Trigonal Cu3VO4 from first principles

This crystal was modelled from Cu3PO4 (P-3m1) by replacing P by V.

How was it computed?
We optimised the atoms and lattice with plane-wave r2SCAN+D3(BJ) in VASP, keeping the symmetry. We then ran the hybrid HSE06+D3(BJ) (VASP) on the result. For comparison we relaxed it with rev-vdW-DF2 (VASP).

Computing times, on virtual CPUs of a shared Intel Xeon server
Method | k-points | One run
r2SCAN+D3(BJ) (VASP) | 6×6×6 | not given
r2SCAN+D3(BJ) (GPAW) | 6×6×6 | 33 min on 8 CPUs
rev-vdW-DF2 (VASP) | 6×6×6 | not given
HSE06+D3(BJ) (VASP) | 3×3×3 | not given
PBEsol+DMFT (w2dynamics) | 6×6×6 | not given
One run is the wall time to compute the 16-atom cell from scratch, at fixed geometry with those k-points, plus any analysis of its bands, orbitals and charges, which differs between methods. DMFT's k-points and times are for primitive cells, which can have fewer atoms, and one run covers its bands and all the iterations of its loop.

A machine-learned potential finds that this structure, once disturbed, distorts and gains at least 8 meV per atom.

Where are the atoms?
The crystal is trigonal (P-3m1). Its primitive cell in POSCAR format:
Cu3VO4
1.0
6.5187 0 0
-3.2594 5.6454 0
0 0 5.2101
O V Cu
8 2 6
Direct
0.3333 0.6667 0.165
0.6667 0.3333 0.835
0.1892 0.8108 0.7165
0.8108 0.1892 0.2835
0.1892 0.3785 0.7165
0.8108 0.6215 0.2835
0.6215 0.8108 0.7165
0.3785 0.1892 0.2835
0.3333 0.6667 0.8355
0.6667 0.3333 0.1645
0.1335 0.8666 0.2603
0.8666 0.1335 0.7397
0.1335 0.2669 0.2603
0.8666 0.7331 0.7397
0.7331 0.8666 0.2603
0.2669 0.1335 0.7397

V has 4 O at 1.72 to 1.74 Å.

What does the calculation predict?
Method | Band gap (eV) | Formation energy (eV/atom) | Volume per atom (Å³)
r2SCAN+D3(BJ) | 1.20 | −1.342 | 11.98
HSE06+D3(BJ) | 2.21 | n/a | n/a
rev-vdW-DF2 | 1.05 | −1.331 | 12.45

In r2SCAN+D3(BJ) the gap is nearly direct; the valence edge is mainly Cu d; the conduction edge is mainly V d. Dynamical mean-field theory (PBEsol+DMFT in w2dynamics; U = 5.8 eV and J = 0.64 eV on V d; a static U of 8 eV on O p) describes the paramagnet at 600 K. Such results depend on U and J, and a gap is typically 0.6 eV off. The paramagnet is an insulator, whose states are 7% V d just below the gap and 64% just above. It has a gap of about 0.6 eV and no large unscreened d moment.